Monoclinic YPtSiGe from first principles

YPtSiGe was modelled from YPtSi2 (Cmcm) by making a 2 + 2 superlattice of Si and Ge (001) planes (on the ordered crystal's own axes).

Structure relaxed by r2SCAN in the program VASP. Relaxed separately: the machine-learned potential PET-OMAD-S.

Computing times, on virtual CPUs of a shared Intel Xeon server
Method | k-points | One run
r2SCAN (VASP) | 7×4×7 | 3.5 min on 16 CPUs
OFR2 (VASP) | 7×4×7 | 6.9 min on 12 CPUs
PET-OMAD-S | n/a | under 1 s on 1 CPU
One run is the wall time to compute the 16-atom cell from scratch, at fixed geometry with those k-points, plus any analysis of its bands, orbitals and charges, which differs between methods.

The density of states is a broadened average over interpolated bands, and can be 20% or more from the value at the Fermi level itself. The k-mesh alone can make changes of about 3% in the density of states, so its trend here is hardly resolved.

data_YPtSiGe
_symmetry_space_group_name_H-M 'C2/m'
_symmetry_Int_Tables_number 12
_cell_length_a 17.117
_cell_length_b 4.127
_cell_length_c 8.52
_cell_angle_alpha 90
_cell_angle_beta 90.02
_cell_angle_gamma 90
loop_
_atom_site_label
_atom_site_fract_x
_atom_site_fract_y
_atom_site_fract_z
Ge1 0.4676 0 0.3678
Si1 0.5358 0 0.1177
Ge2 0.2546 0 0.6271
Si2 0.2503 0 0.1212
Y1 0.1044 0 0.3739
Y2 0.1021 0 0.8756
Pt1 0.3249 0 0.3662
Pt2 0.6736 0 0.1179

At 0 K, PET-OMAD-S finds no imaginary vibration in a supercell of 32 atoms.

Method | Formation energy (eV/atom) | Volume per atom (Å³) | Bulk modulus (GPa) | Density of states within 0.4 eV of E_F (states/eV per atom)
r2SCAN | −0.968 | 18.81 | n/a | 0.29
PET-OMAD-S | −0.951 | 18.43 | 118 | n/a

It has no band gap in r2SCAN.